Relaxed structures: Ti3GaCN

One point defect at a time was put into Ti3GaCN: Ti vacancy (next to 6 N); Ti vacancy (next to 3 N). The perfect cell has 48 atoms. Its lattice was held, and the atoms relaxed.

Ti3GaCN (P-3m1), relaxed in r2SCAN:
{"group": "P-3m1", "cell": {"a": 3.049, "c": 18.09}, "sites": [["C", "2d", "1/3", "2/3", 0.5716], ["Ga", "2c", 0, 0, 0.2474], ["N", "2d", "1/3", "2/3", 0.9314], ["Ti", "1a", 0, 0, 0], ["Ti", "1b", 0, 0, 0.5], ["Ti", "2d", "1/3", "2/3", 0.1279], ["Ti", "2d", "1/3", "2/3", 0.3687]]}

Ti3GaCN (P-3m1), relaxed in PBEsol:
{"group": "P-3m1", "cell": {"a": 3.029, "c": 17.971}, "sites": [["C", "2d", "1/3", "2/3", 0.5713], ["Ga", "2c", 0, 0, 0.2474], ["N", "2d", "1/3", "2/3", 0.9314], ["Ti", "1a", 0, 0, 0], ["Ti", "1b", 0, 0, 0.5], ["Ti", "2d", "1/3", "2/3", 0.1273], ["Ti", "2d", "1/3", "2/3", 0.3689]]}

A neutral Ti vacancy (next to 6 N) in Ti3GaCN (P-3m1), 48-atom cell, relaxed in r2SCAN:
{"group": "P-3m1", "cell": {"a": 6.098, "c": 18.09}, "sites": [["C", "2d", "1/3", "2/3", 0.4286], ["C", "6i", 0.1669, 0.3338, 0.5719], ["Ga", "2c", 0, 0, 0.2459], ["Ga", "6i", 0.0104, 0.5052, 0.2467], ["N", "2d", "1/3", "2/3", 0.0665], ["N", "6i", 0.1732, 0.3465, 0.929], ["Ti", "1b", 0, 0, 0.5], ["Ti", "2d", "1/3", "2/3", 0.6325], ["Ti", "2d", "1/3", "2/3", 0.8681], ["Ti", "3e", 0, 0.5, 0], ["Ti", "3f", 0, 0.5, 0.5], ["Ti", "6i", 0.1628, 0.3257, 0.1236], ["Ti", "6i", 0.1669, 0.3337, 0.3689]]}

A neutral Ti vacancy (next to 6 N) in Ti3GaCN (P-3m1), 48-atom cell, relaxed in PBEsol:
{"group": "P-3m1", "cell": {"a": 6.058, "c": 17.971}, "sites": [["C", "2d", "1/3", "2/3", 0.4289], ["C", "6i", 0.1669, 0.3337, 0.5716], ["Ga", "2c", 0, 0, 0.2461], ["Ga", "6i", 0.0085, 0.5043, 0.2467], ["N", "2d", "1/3", "2/3", 0.0667], ["N", "6i", 0.1721, 0.3441, 0.9296], ["Ti", "1b", 0, 0, 0.5], ["Ti", "2d", "1/3", "2/3", 0.6321], ["Ti", "2d", "1/3", "2/3", 0.8694], ["Ti", "3e", 0, 0.5, 0], ["Ti", "3f", 0, 0.5, 0.5], ["Ti", "6i", 0.1631, 0.3262, 0.1232], ["Ti", "6i", 0.1668, 0.3337, 0.369]]}

A neutral Ti vacancy (next to 3 N) in Ti3GaCN (P-3m1), 48-atom cell, relaxed in r2SCAN:
{"group": "P3m1", "cell": {"a": 6.098, "c": 18.09}, "sites": [["C", "1a", 0, 0, 0.572], ["C", "1c", "2/3", "1/3", 0.429], ["C", "3d", 0.0001, 0.5, 0.5721], ["C", "3d", 0.1669, 0.3338, 0.4284], ["Ga", "1b", "1/3", "2/3", 0.2456], ["Ga", "1b", "1/3", "2/3", 0.7533], ["Ga", "3d", 0.3302, 0.1651, 0.2449], ["Ga", "3d", 0.3351, 0.1675, 0.7535], ["N", "1a", 0, 0, 0.9335], ["N", "1c", "2/3", "1/3", 0.0707], ["N", "3d", 0.172, 0.3441, 0.0666], ["N", "3d", 0.5005, 0.0011, 0.9323], ["Ti", "1a", 0, 0, 0.3692], ["Ti", "1b", "1/3", "2/3", 0.5001], ["Ti", "1b", "1/3", "2/3", 0.9953], ["Ti", "1c", "2/3", "1/3", 0.6317], ["Ti", "1c", "2/3", "1/3", 0.8737], ["Ti", "3d", 0.0059, 0.5029, 0.1252], ["Ti", "3d", 0.1663, 0.3327, 0.8731], ["Ti", "3d", 0.1666, 0.3332, 0.6317], ["Ti", "3d", 0.3259, 0.1629, 0.0026], ["Ti", "3d", 0.3336, 0.1668, 0.5003], ["Ti", "3d", 0.5004, 0.0008, 0.3688]]}

A neutral Ti vacancy (next to 3 N) in Ti3GaCN (P-3m1), 48-atom cell, relaxed in PBEsol:
{"group": "P3m1", "cell": {"a": 6.058, "c": 17.971}, "sites": [["C", "1a", 0, 0, 0.5716], ["C", "1c", "2/3", "1/3", 0.4291], ["C", "3d", 0.0001, 0.5, 0.5717], ["C", "3d", 0.1669, 0.3338, 0.4287], ["Ga", "1b", "1/3", "2/3", 0.2456], ["Ga", "1b", "1/3", "2/3", 0.7533], ["Ga", "3d", 0.3297, 0.1648, 0.2449], ["Ga", "3d", 0.3349, 0.1674, 0.7534], ["N", "1a", 0, 0, 0.9336], ["N", "1c", "2/3", "1/3", 0.0706], ["N", "3d", 0.1708, 0.3415, 0.0671], ["N", "3d", 0.5004, 0.0008, 0.9323], ["Ti", "1a", 0, 0, 0.3693], ["Ti", "1b", "1/3", "2/3", 0.5001], ["Ti", "1b", "1/3", "2/3", 0.9957], ["Ti", "1c", "2/3", "1/3", 0.6315], ["Ti", "1c", "2/3", "1/3", 0.8743], ["Ti", "3d", 0.0061, 0.5031, 0.1245], ["Ti", "3d", 0.1664, 0.3328, 0.8738], ["Ti", "3d", 0.1666, 0.3332, 0.6315], ["Ti", "3d", 0.3267, 0.1633, 0.0024], ["Ti", "3d", 0.3336, 0.1668, 0.5002], ["Ti", "3d", 0.5003, 0.0005, 0.3689]]}
